Relaxed structures: PtPd3Ni2Si3

A uniaxial stress strained PtPd3Ni2Si3 along [100]. Positive strain is tensile. Indices refer to the conventional cell of the ordered crystal (Amm2). On the hexagonal axes of the simpler crystal in which Ni and Pt aren't told apart, [100] is of the type <0001>. The atoms and the rest of the lattice relaxed, so that the only stress is the imposed one.

PtPd3Ni2Si3 (Amm2), relaxed in LDA (SIESTA):
{"group": "Amm2", "cell": {"a": 3.496, "b": 10.488, "c": 6.235}, "sites": [["Ni", "4d", 0, 0.1278, 0.8717], ["Pd", "2b", 0.5, 0, 0.6123], ["Pd", "4e", 0.5, 0.2078, 0.1882], ["Pt", "2a", 0, 0, 0.2594], ["Si", "2b", 0.5, 0, 0.9917], ["Si", "4d", 0, 0.1701, 0.5083]]}

PtPd3Ni2Si3 (Amm2), +1% uniaxial strain along [100], relaxed in PBEsol (VASP):
{"group": "Amm2", "cell": {"a": 3.556, "b": 10.518, "c": 6.255}, "sites": [["Ni", "4d", 0, 0.1276, 0.8724], ["Pd", "2b", 0.5, 0, 0.6129], ["Pd", "4e", 0.5, 0.2088, 0.1866], ["Pt", "2a", 0, 0, 0.2591], ["Si", "2b", 0.5, 0, 0.9931], ["Si", "4d", 0, 0.1698, 0.5085]]}

PtPd3Ni2Si3 (Amm2), +1% uniaxial strain along [100], relaxed in LDA (SIESTA):
{"group": "Amm2", "cell": {"a": 3.532, "b": 10.438, "c": 6.214}, "sites": [["Ni", "4d", 0, 0.1274, 0.8718], ["Pd", "2b", 0.5, 0, 0.6114], ["Pd", "4e", 0.5, 0.2082, 0.1885], ["Pt", "2a", 0, 0, 0.2587], ["Si", "2b", 0.5, 0, 0.9918], ["Si", "4d", 0, 0.1703, 0.5087]]}

PtPd3Ni2Si3 (Amm2), +2% uniaxial strain along [100], relaxed in PBEsol (VASP):
{"group": "Amm2", "cell": {"a": 3.591, "b": 10.471, "c": 6.235}, "sites": [["Ni", "4d", 0, 0.1273, 0.8725], ["Pd", "2b", 0.5, 0, 0.6121], ["Pd", "4e", 0.5, 0.2092, 0.1868], ["Pt", "2a", 0, 0, 0.2584], ["Si", "2b", 0.5, 0, 0.9932], ["Si", "4d", 0, 0.1699, 0.5089]]}

PtPd3Ni2Si3 (Amm2), +2% uniaxial strain along [100], relaxed in LDA (SIESTA):
{"group": "Amm2", "cell": {"a": 3.566, "b": 10.393, "c": 6.193}, "sites": [["Ni", "4d", 0, 0.127, 0.8719], ["Pd", "2b", 0.5, 0, 0.6104], ["Pd", "4e", 0.5, 0.2085, 0.1888], ["Pt", "2a", 0, 0, 0.2581], ["Si", "2b", 0.5, 0, 0.9919], ["Si", "4d", 0, 0.1704, 0.5091]]}

PtPd3Ni2Si3 (Amm2), +3% uniaxial strain along [100], relaxed in PBEsol (VASP):
{"group": "Amm2", "cell": {"a": 3.626, "b": 10.428, "c": 6.216}, "sites": [["Ni", "4d", 0, 0.1269, 0.8725], ["Pd", "2b", 0.5, 0, 0.6113], ["Pd", "4e", 0.5, 0.2095, 0.187], ["Pt", "2a", 0, 0, 0.2577], ["Si", "2b", 0.5, 0, 0.9934], ["Si", "4d", 0, 0.17, 0.5093]]}

PtPd3Ni2Si3 (Amm2), +3% uniaxial strain along [100], relaxed in LDA (SIESTA):
{"group": "Amm2", "cell": {"a": 3.601, "b": 10.348, "c": 6.174}, "sites": [["Ni", "4d", 0, 0.1267, 0.8719], ["Pd", "2b", 0.5, 0, 0.6095], ["Pd", "4e", 0.5, 0.2089, 0.1892], ["Pt", "2a", 0, 0, 0.2574], ["Si", "2b", 0.5, 0, 0.992], ["Si", "4d", 0, 0.1706, 0.5095]]}

PtPd3Ni2Si3 (Amm2), +3% uniaxial strain along [100], other dimensions held, relaxed in PBEsol (VASP):
{"group": "Amm2", "cell": {"a": 3.626, "b": 10.571, "c": 6.276}, "sites": [["Ni", "4d", 0, 0.1275, 0.873], ["Pd", "2b", 0.5, 0, 0.6138], ["Pd", "4e", 0.5, 0.2094, 0.1841], ["Pt", "2a", 0, 0, 0.2595], ["Si", "2b", 0.5, 0, 0.9947], ["Si", "4d", 0, 0.1696, 0.509]]}

PtPd3Ni2Si3 (Amm2), +3% uniaxial strain along [100], other dimensions held, relaxed in LDA (SIESTA):
{"group": "Amm2", "cell": {"a": 3.601, "b": 10.488, "c": 6.235}, "sites": [["Ni", "4d", 0, 0.1272, 0.8723], ["Pd", "2b", 0.5, 0, 0.6119], ["Pd", "4e", 0.5, 0.2087, 0.1864], ["Pt", "2a", 0, 0, 0.259], ["Si", "2b", 0.5, 0, 0.9932], ["Si", "4d", 0, 0.1702, 0.5092]]}
